Computed properties of Cd2HfSnO6 (R3)

This crystal was derived from Zn2HfSnO6 (R3; itself made from ZnSnO3 by substitution) by replacing Zn by Cd.

We optimised the atoms and lattice with plane-wave PBE, keeping the symmetry. We then ran the hybrid HSE06+D3(BJ) on the result. For comparison we relaxed it with the machine-learned potential SevenNet-0 and r2SCAN.

Computing times, on virtual CPUs of a shared Intel Xeon (Granite Rapids) server
Method | k-points | One run
PBE | 6×6×6 | 2.2 min on 1 CPU
r2SCAN | 6×6×6 | 64 s on 1 CPU
HSE06+D3(BJ) | 3×3×3 | 3 min on 1 CPU
SevenNet-0 | n/a | under 1 s on 1 CPU
One run is the wall time to compute the 10-atom cell from scratch, at fixed geometry with those k-points, plus any analysis of its bands, orbitals and charges, which differs between methods.

data_Cd2HfSnO6
_symmetry_space_group_name_H-M 'R3'
_symmetry_Int_Tables_number 146
_cell_length_a 5.588
_cell_length_b 5.588
_cell_length_c 14.412
_cell_angle_alpha 90
_cell_angle_beta 90
_cell_angle_gamma 120
loop_
_atom_site_label
_atom_site_fract_x
_atom_site_fract_y
_atom_site_fract_z
O1 0.0531 0.3221 0.0911
O2 0.0104 0.613 0.2585
Cd1 0 0 0.7248
Cd2 0 0 0.2296
Sn1 0 0 0.0005
Hf1 0 0 0.4989

Hf has 6 O at 2.07 to 2.14 Å; Cd has 6 O at 2.23 to 2.60 Å; Sn has 6 O at 2.08 to 2.12 Å.

Property | PBE | HSE06+D3(BJ) | SevenNet-0 | r2SCAN
Band gap (eV) | 1.84 | 3.39 | n/a | 2.60
Formation energy (eV/atom) | −1.924 | n/a | −2.009 | −2.201
Volume per atom (Å³) | 12.99 | n/a | 13.02 | 12.56
Bulk modulus (GPa) | 160 | n/a | 153 | n/a
Harmonic-mean electron mass (m_e) | 0.254 | n/a | n/a | 0.288
Harmonic-mean hole mass (m_e) | 2.50 | n/a | n/a | 2.51
Shear modulus (GPa) | 73 | n/a | 67 | n/a
Debye temperature from elasticity (K) | 429 | n/a | 414 | n/a

In PBE the gap is direct; the valence edge is mainly O p; the conduction edge is mainly Cd s and O s.

At 0 K, PBE finds no imaginary vibration at the zone centre.